Computed properties of AuO2 (Fd-3m)

This crystal was built from CuO2 (Fd-3m) by replacing Cu by Au.

PBE: plane-wave DFT (GPAW), gave the structure
MACE-MPA-0: machine-learned potential, relaxed for itself

Computing times, on virtual CPUs of a shared server
Method | k-points | One run
PBE (GPAW) | 7×7×7 | 2.5 min on 4 CPUs
r2SCAN (VASP) | 7×7×7 | not given
MACE-MPA-0 | n/a | under 1 s on 1 CPU
One run is the wall time to compute the 12-atom cell from scratch, at fixed geometry with those k-points, plus any analysis of its bands, orbitals and charges, which differs between methods.

A machine-learned potential finds that this structure, once disturbed, distorts and gains at least 110 meV per atom. The density of states is a broadened average over interpolated bands, and can be 20% or more from the value at the Fermi level itself. The orbitals' densities at the program's own Fermi level add up to more than the PBE density of states. Two such values in three are over 10% too low, and some by half.

The crystal is cubic (Fd-3m). Its primitive cell in extended XYZ format, in Å:
12
Lattice="-3.3111 -3.3111 4.6826 -3.3111 3.3111 4.6826 -6.6222 0 0" pbc="T T T"
O -6.622 -1.973 6.078
O -4.65 0 3.288
O -9.933 1.973 5.629
O -7.961 0 8.419
O -11.906 0 8.419
O -9.933 -1.973 5.629
O -8.595 0 3.288
O -6.622 1.973 6.078
Au -1.656 0 1.171
Au -4.967 0 1.171
Au -3.311 1.656 3.512
Au -3.311 -1.656 3.512

Property | Method and value
Formation energy (eV/atom) | PBE gives 0.397
Volume per atom (Å³) | PBE gives 17.11, MACE-MPA-0 gives 16.27
Bulk modulus (GPa) | MACE-MPA-0 gives 99
Density of states within 0.4 eV of E_F (states/eV per atom) | PBE gives 0.93

It has no band gap in PBE, and the states at the Fermi level are mainly Au d and O p. In VASP, PBE gives a formation energy of 0.276 eV/atom and a volume per atom of 16.74 Å³. Local-orbital vdW-DF2 in the program SIESTA disagrees on the formation energy, giving 0.229 eV/atom.

At 0 K, MACE-MPA-0 finds no imaginary vibration at the zone centre. In PBE it is unstable against its elements.